Relaxed structures: PbSnI6

A uniaxial stress strained PbSnI6 along [11-20]. Positive strain is tensile. Indices refer to the conventional cell of the ordered crystal (R3). The atoms and the rest of the lattice relaxed, so that the only stress is the imposed one.

PbSnI6 (R3), -0.8% uniaxial strain along [11-20], relaxed in r2SCAN+D3(BJ) (VASP):
8
Lattice="3.7715 -6.7173 -2.207 -0.0129 -6.7269 4.4211 -3.7967 -6.7317 -2.2066" pbc="T T T"
I 1.337 -8.423 -2.516
I -1.256 -11.699 -1.961
I 2.295 -11.708 -0.086
Sn -0.026 -13.443 0.008
Pb -0.01 -6.864 -0.009
I -2.839 -8.433 0.092
I -1.109 -11.713 2.07
I 1.456 -8.42 2.432

PbSnI6 (R3), -0.8% uniaxial strain along [11-20], relaxed in rev-vdW-DF2 (VASP):
8
Lattice="3.7468 -6.6515 -2.1922 -0.0139 -6.6624 4.3936 -3.7753 -6.6675 -2.1926" pbc="T T T"
I 1.361 -8.386 -2.481
I -1.237 -11.544 -1.997
Sn -0.029 -13.312 0.009
I 2.313 -11.552 -0.048
Pb -0.011 -6.797 -0.008
I -2.826 -8.396 0.05
I -1.153 -11.558 2.071
I 1.413 -8.383 2.439

PbSnI6 (R3), -1.6% uniaxial strain along [11-20], relaxed in r2SCAN+D3(BJ) (VASP):
8
Lattice="3.7272 -6.721 -2.2123 -0.0266 -6.74 4.4366 -3.7799 -6.7508 -2.212" pbc="T T T"
I 1.318 -8.436 -2.525
I -1.267 -11.714 -1.959
I 2.264 -11.731 -0.076
Sn -0.054 -13.466 0.015
Pb -0.02 -6.873 -0.019
I -2.831 -8.456 0.1
I -1.143 -11.741 2.076
I 1.416 -8.43 2.437

PbSnI6 (R3), -1.6% uniaxial strain along [11-20], relaxed in rev-vdW-DF2 (VASP):
8
Lattice="3.7029 -6.6569 -2.1961 -0.0288 -6.6789 4.4098 -3.7585 -6.6885 -2.195" pbc="T T T"
I 1.342 -8.401 -2.485
I -1.248 -11.561 -1.992
Sn -0.058 -13.34 0.019
I 2.28 -11.578 -0.034
Pb -0.022 -6.807 -0.015
I -2.818 -8.421 0.059
I -1.187 -11.591 2.08
I 1.374 -8.398 2.443

PbSnI6 (R3), -2.4% uniaxial strain along [11-20], relaxed in r2SCAN+D3(BJ) (VASP):
8
Lattice="3.6837 -6.7261 -2.2182 -0.0402 -6.7538 4.4523 -3.7624 -6.7705 -2.2172" pbc="T T T"
I 1.299 -8.451 -2.533
I -1.276 -11.729 -1.957
I 2.234 -11.756 -0.066
Sn -0.082 -13.492 0.021
Pb -0.03 -6.882 -0.029
I -2.822 -8.48 0.109
I -1.175 -11.77 2.081
I 1.377 -8.442 2.441

PbSnI6 (R3), -2.4% uniaxial strain along [11-20], relaxed in rev-vdW-DF2 (VASP):
8
Lattice="3.656 -6.6599 -2.2014 -0.045 -6.6929 4.427 -3.7447 -6.7095 -2.2007" pbc="T T T"
I 1.317 -8.416 -2.493
I -1.264 -11.577 -1.99
Sn -0.092 -13.365 0.026
I 2.242 -11.601 -0.023
Pb -0.035 -6.815 -0.024
I -2.811 -8.446 0.068
I -1.225 -11.62 2.088
I 1.332 -8.408 2.448

PbSnI6 (R3), -2.4% uniaxial strain along [11-20], other dimensions held, relaxed in r2SCAN+D3(BJ) (VASP):
8
Lattice="3.7231 -6.7135 -2.2024 0 -6.7135 4.4047 -3.7231 -6.7135 -2.2024" pbc="T T T"
I 1.345 -8.418 -2.507
I -1.187 -11.658 -1.974
I 2.315 -11.687 -0.066
Sn -0.002 -13.417 0.007
Pb 0.007 -6.848 -0.025
I -2.788 -8.428 0.084
I -1.105 -11.688 2.056
I 1.417 -8.42 2.424

PbSnI6 (R3), -2.4% uniaxial strain along [11-20], other dimensions held, relaxed in rev-vdW-DF2 (VASP):
8
Lattice="3.7004 -6.647 -2.1889 0 -6.647 4.3779 -3.7004 -6.647 -2.1889" pbc="T T T"
I 1.371 -8.376 -2.47
I -1.165 -11.5 -2.012
Sn -0.003 -13.283 0.006
I 2.332 -11.527 -0.029
I -2.771 -8.389 0.042
Pb 0.006 -6.776 -0.023
I -1.148 -11.53 2.057
I 1.377 -8.383 2.429
